Crystal record: HfSiC2 (Cm)

The starting structure is that of SiC (P6_3mc), with 1/2 of the Si replaced by Hf in one ordered arrangement.

PBEsol: plane-wave DFT, gave the structure
HSE03: hybrid DFT, at the PBEsol geometry
PET-OMAD-S: machine-learned potential, relaxed for itself

Computing times, on virtual CPUs of a shared Intel Xeon (Granite Rapids) server
Method | k-points | One run
PBEsol | 8×5×3 | 4 min on 2 CPUs
r2SCAN | 8×5×3 | 4.2 min on 1 CPU
HSE03 | 5×3×2 | 8.4 min on 2 CPUs
PET-OMAD-S | n/a | under 1 s on 1 CPU
One run is the wall time to compute the 16-atom cell from scratch, at fixed geometry with those k-points, plus any analysis of its bands, orbitals and charges, which differs between methods.

The HSE03 k-mesh misses a band edge, which was reached by a step of 0.62 eV along the PBEsol bands. The formation energy's elemental references include diamond-cubic C. A review of the runs doubts the band gap from PBEsol, r2SCAN and HSE03, as the k-points may have missed a band edge, or a crossing of bands.

data_HfSiC2
_symmetry_space_group_name_H-M 'Cm'
_symmetry_Int_Tables_number 8
_cell_length_a 21.539
_cell_length_b 3.286
_cell_length_c 5.966
_cell_angle_alpha 90
_cell_angle_beta 105.65
_cell_angle_gamma 90
loop_
_atom_site_label
_atom_site_fract_x
_atom_site_fract_y
_atom_site_fract_z
C1 0.6179 0 0.2585
C2 0.3753 0 0.6596
C3 0.7686 0 0.7569
C4 0.9991 0 0.0208
C5 0.1364 0 0.8229
C6 0.8763 0 0.2377
C7 0.2408 0 0.2925
C8 0.4999 0 0.4735
Si1 0.5267 0 0.1904
Si2 0.2858 0 0.6089
Si3 0.1502 0 0.1604
Si4 0.4077 0 0.3991
Hf1 0.6628 0 0.6404
Hf2 0.894 0 0.8911
Hf3 0.0314 0 0.7051
Hf4 0.7749 0 0.1299

Property | Method and value
Band gap (eV) | PBEsol gives 0.66, HSE03 gives 1.28
Formation energy (eV/atom) | PBEsol gives −0.069, PET-OMAD-S gives −0.069
Volume per atom (Å³) | PBEsol gives 12.71, PET-OMAD-S gives 12.71
Bulk modulus (GPa) | PET-OMAD-S gives 162

In PBEsol the gap is indirect; the valence edge is mainly C p and Hf d; the conduction edge is mainly Hf d.

At 0 K, PET-OMAD-S finds no imaginary vibration in a supercell of 32 atoms.